Relaxed structures: Mg2SnSiN4

One point defect at a time was put into Mg2SnSiN4: Mg vacancy (site 1 of 2); Si vacancy; Si interstitial. The perfect cell has 32 atoms. Its lattice was held, and the atoms relaxed.

A neutral Mg vacancy (site 1 of 2) in Mg2SnSiN4 (I-4), 32-atom cell, spin-polarized, relaxed in PBEsol (VASP):
{"group": "I-4", "cell": {"a": 6.662, "c": 17.597}, "sites": [["Mg", "2b", 0, 0, 0.5], ["Mg", "2c", 0, 0.5, 0.25], ["Mg", "2d", 0, 0.5, 0.75], ["Mg", "8g", 0.2494, 0.2501, 0.1245], ["N", "8g", 0.0285, 0.7551, 0.6835], ["N", "8g", 0.0296, 0.2484, 0.431], ["N", "8g", 0.0301, 0.2739, 0.9251], ["N", "8g", 0.0315, 0.7486, 0.18], ["Si", "8g", 0.2452, 0.7545, 0.6265], ["Sn", "4e", 0, 0, 0.2469], ["Sn", "4f", 0, 0.5, 0.0031]]}

A neutral Si interstitial in Mg2SnSiN4 (I-4), 32-atom cell, relaxed in PBEsol (VASP):
33
Lattice="4.7108 -4.7108 0 -4.7108 -4.7108 0 0 4.7108 -8.7984" pbc="T T T"
Mg -0.013 -0.03 -8.782
Sn 2.336 -2.392 -8.739
Sn -2.525 -2.458 -8.043
N 1.398 -1.017 -7.578
N -1.317 1.074 -7.54
N -1.032 -3.732 -7.354
N -3.49 -0.818 -7.3
Si 2.449 -0.008 -6.579
Mg 0.139 -2.288 -6.477
Si -2.329 0.128 -6.456
Mg -0.167 2.493 -6.534
N 1.351 1.234 -6.046
N -1.226 -0.917 -5.569
N 1.391 -3.572 -5.416
N 3.31 -0.994 -5.428
Mg -2.374 -2.337 -4.634
Sn 0.172 0.156 -4.4
Sn 0.021 -4.66 -4.338
Mg 2.367 -2.311 -4.271
N 0.985 -6.201 -3.371
N -1.15 -3.297 -3.341
N 3.432 -3.349 -2.784
N 1.236 -1.522 -2.724
Mg 2.369 -5.079 -2.31
Mg -2.409 -4.535 -2.262
Si 0.035 -7.032 -2.178
Si -0.107 -2.525 -2.198
Si 2.284 -2.493 -1.684
N 0.954 -3.766 -1.572
N -1.08 -5.964 -1.328
N -3.682 -3.338 -1.179
N -1.01 -1.461 -1.143
Mg -4.674 -4.719 -0.014
